Crystal record: La3Cd2Sn2 (Immm)

This crystal was built from La3Zn2Sn2 (Immm) by replacing Zn by Cd.

We optimised the atoms and lattice with plane-wave r2SCAN in our DFT code, keeping the symmetry. For comparison we relaxed it with the hybrid HSE06 (our DFT code), PBEsol (our DFT code) and the machine-learned potential MACE-MPA-0.

Computing times, on virtual CPUs of a shared AMD EPYC server
Method | k-points | One run
r2SCAN (our DFT code) | 9×9×9 | 1.8 min on 2 CPUs
r2SCAN (VASP) | 9×9×9 | not given
PBEsol (our DFT code) | 9×9×9 | 1.8 min on 1 CPU
MS2 (VASP) | 9×9×9 | not given
HSE06 (our DFT code) | 7×7×7 | 62 s on 12 CPUs
MACE-MPA-0 | n/a | under 1 s on 1 CPU
One run is the wall time to compute the 7-atom cell from scratch, at fixed geometry with those k-points, plus any analysis of its bands, orbitals and charges, which differs between methods.

A machine-learned potential finds that this structure, once disturbed, distorts and gains at least 15 meV per atom. HSE06 tends to make a metal's bands too wide and its moments too large, so a GGA is often nearer to measurement. The density of states is a broadened average over interpolated bands, and can be 20% or more from the value at the Fermi level itself.

The crystal is orthorhombic (Immm). Its primitive cell in POSCAR format:
La3Cd2Sn2
1.0
-4.6102 0 0
0 4.6493 0
2.3051 -2.3246 -10.1686
Cd Sn La
2 2 3
Direct
0.5658 0.5658 0.1316
0.4342 0.4342 0.8684
0.1488 0.6488 0.2976
0.8512 0.3512 0.7024
0 0 0
0.3145 0.8145 0.6289
0.6855 0.1855 0.3711

Property | r2SCAN | HSE06 | PBEsol | MACE-MPA-0
Formation energy (eV/atom) | −0.682 | −0.690 | −0.590 | −0.582
Volume per atom (Å³) | 31.14 | 31.10 | 29.55 | 31.11
Bulk modulus (GPa) | n/a | n/a | 54 | 46
Density of states within 0.4 eV of E_F (states/eV per atom) | 0.79 | 0.68 | 0.92 | n/a
Shear modulus (GPa) | n/a | n/a | 26 | 21
Debye temperature from elasticity (K) | n/a | n/a | 205 | 186

It has no band gap in r2SCAN, and the states at the Fermi level are mainly La d. It has none in HSE06 either.

At 0 K, r2SCAN finds no imaginary vibration at the zone centre, though MACE-MPA-0 finds a vibration that is very soft or unstable.